Computed properties of PbCd2SnSe4 (C2)

This crystal was derived from PbCd2SnTe4 (Pmmm; itself made from PbCdTe2 by substitution) by replacing Te by Se, then rearranging the Cd and Pb atoms into a pattern of space group C2.

VASP relaxed the cell in r2SCAN, with PBE PAW potentials (Se, Cd, Sn_d, Pb_d), a 450 eV cutoff, Gaussian smearing of 0.1 eV. That geometry also served for the hybrid HSE06 (VASP). A copy was also relaxed with PBEsol (VASP).

Computing times, on virtual CPUs of a shared Intel Xeon server
Method | k-points | One run
r2SCAN (VASP) | 5×5×5 | not given
r2SCAN (GPAW) | 5×5×5 | 22 min on 8 CPUs
PBEsol (VASP) | 5×5×5 | not given
r2SCAN-L (VASP) | 5×5×5 | not given
HSE06 (VASP) | 3×3×3 | not given
One run is the wall time to compute the 16-atom cell from scratch, at fixed geometry with those k-points, plus any analysis of its bands, orbitals and charges, which differs between methods.

Spin-orbit coupling is left out of the properties listed below, though the crystal holds Pb.

The crystal is monoclinic (C2). Its primitive cell in POSCAR format:
PbCd2SnSe4
1.0
-4.1933 5.8936 0
-4.1696 -5.8768 0
4.1815 -0.0084 8.3412
Cd Pb Sn Se
4 2 2 8
Direct
0.3752 0.3752 0.7504
0.872 0.872 0.7441
0.1242 0.1242 0.2484
0.2512 0.7512 0.5023
0.6246 0.6246 0.2492
0.7506 0.2506 0.5013
0.998 0.498 0.9961
0.4971 0.9971 0.9943
0.6104 0.1141 0.7495
0.139 0.6354 0.7495
0.7517 0.7518 0.9883
0.2366 0.2365 0.9883
0.3518 0.8771 0.2571
0.9052 0.38 0.2571
0.0188 0.0029 0.5122
0.4934 0.5093 0.5122

Cd has 6 Se at 2.80 to 3.01 Å; Sn has 6 Se at 2.85 to 3.12 Å; Pb has 6 Se at 3.01 to 3.09 Å.

At 0 K, the machine-learned potential PET-OMAD-S finds no imaginary vibration in a supercell of 64 atoms.

Band gap (eV): r2SCAN gives 0.12, HSE06 gives 0.36, PBEsol gives 0.00
Formation energy (eV/atom): r2SCAN gives −0.584, PBEsol gives −0.473
Volume per atom (Å³): r2SCAN gives 25.66, PBEsol gives 24.79